Relaxed structures: CMo2

In CMo2, a fraction x of the Mo atoms was replaced by Nb. Every composition used one cell of 12 atoms with 8 of these sites, and the atoms and the lattice relaxed.

CMo2 (P-3m1), relaxed in BEEF-vdW (VASP):
{"group": "P-3m1", "cell": {"a": 3.06, "c": 4.672}, "sites": [["C", "1a", 0, 0, 0], ["Mo", "2d", "1/3", "2/3", 0.7494]]}

C2NbMo3 (P-3m1), relaxed in PBEsol (our DFT code):
{"group": "P-3m1", "cell": {"a": 6.108, "c": 4.681}, "sites": [["C", "1a", 0, 0, 0], ["C", "3e", 0, 0.5, 0], ["Mo", "6i", 0.1662, 0.3324, 0.7538], ["Nb", "2d", "1/3", "2/3", 0.262]]}

C2NbMo3 (P-3m1), relaxed in HSE06 (our DFT code):
{"group": "P-3m1", "cell": {"a": 6.116, "c": 4.671}, "sites": [["C", "1a", 0, 0, 0], ["C", "3e", 0, 0.5, 0], ["Mo", "6i", 0.1664, 0.3329, 0.7552], ["Nb", "2d", "1/3", "2/3", 0.262]]}

C4Nb5Mo3 (Cm), relaxed in PBEsol (our DFT code):
{"group": "Cm", "cell": {"a": 10.691, "b": 6.18, "c": 4.795, "beta": 90.32}, "sites": [["C", "2a", 0.4995, 0.5, 0.0026], ["C", "2a", 0.4999, 0, 0.9991], ["C", "4b", 0.2505, 0.2508, 0.0028], ["Mo", "2a", 0.166, 0.5, 0.7628], ["Mo", "2a", 0.3341, 0.5, 0.2414], ["Mo", "2a", 0.3344, 0, 0.2377], ["Nb", "2a", 0.1662, 0, 0.7509], ["Nb", "4b", 0.0846, 0.2519, 0.2559], ["Nb", "4b", 0.4149, 0.2508, 0.7441]]}

C4Nb5Mo3 (Cm), relaxed in BEEF-vdW (VASP):
{"group": "Cm", "cell": {"a": 10.782, "b": 6.233, "c": 4.84, "beta": 90.32}, "sites": [["C", "2a", 0.4997, 0.5, 0.0023], ["C", "2a", 0.4999, 0, 0.9991], ["C", "4b", 0.2504, 0.2505, 0.0026], ["Mo", "2a", 0.1659, 0.5, 0.7617], ["Mo", "2a", 0.3341, 0.5, 0.2418], ["Mo", "2a", 0.3343, 0, 0.2388], ["Nb", "2a", 0.1663, 0, 0.7507], ["Nb", "4b", 0.0846, 0.2519, 0.2556], ["Nb", "4b", 0.4148, 0.2507, 0.7445]]}

C4Nb5Mo3 (Cm), relaxed in HSE06 (our DFT code):
{"group": "Cm", "cell": {"a": 10.702, "b": 6.188, "c": 4.8, "beta": 90.43}, "sites": [["C", "2a", 0.4998, 0.5, 0.0024], ["C", "2a", 0.5, 0, 0.999], ["C", "4b", 0.2504, 0.2504, 0.0029], ["Mo", "2a", 0.1654, 0.5, 0.765], ["Mo", "2a", 0.3346, 0.5, 0.2388], ["Mo", "2a", 0.3347, 0, 0.2359], ["Nb", "2a", 0.1658, 0, 0.7522], ["Nb", "4b", 0.085, 0.2521, 0.2553], ["Nb", "4b", 0.4144, 0.2509, 0.7452]]}

C4Nb7Mo (P3m1), relaxed in PBEsol (our DFT code):
{"group": "P3m1", "cell": {"a": 6.203, "c": 4.9}, "sites": [["C", "1b", "1/3", "2/3", 0.9992], ["C", "3d", 0.3357, 0.1679, 0.0022], ["Mo", "1c", "2/3", "1/3", 0.2401], ["Nb", "1a", 0, 0, 0.7551], ["Nb", "3d", 0.1667, 0.3334, 0.2517], ["Nb", "3d", 0.5007, 0.0013, 0.7479]]}

C4Nb7Mo (P3m1), relaxed in HSE06 (our DFT code):
{"group": "P3m1", "cell": {"a": 6.207, "c": 4.915}, "sites": [["C", "1b", "1/3", "2/3", 0.9992], ["C", "3d", 0.3356, 0.1678, 0.0021], ["Mo", "1c", "2/3", "1/3", 0.2397], ["Nb", "1a", 0, 0, 0.7561], ["Nb", "3d", 0.1667, 0.3335, 0.2511], ["Nb", "3d", 0.5007, 0.0014, 0.7485]]}
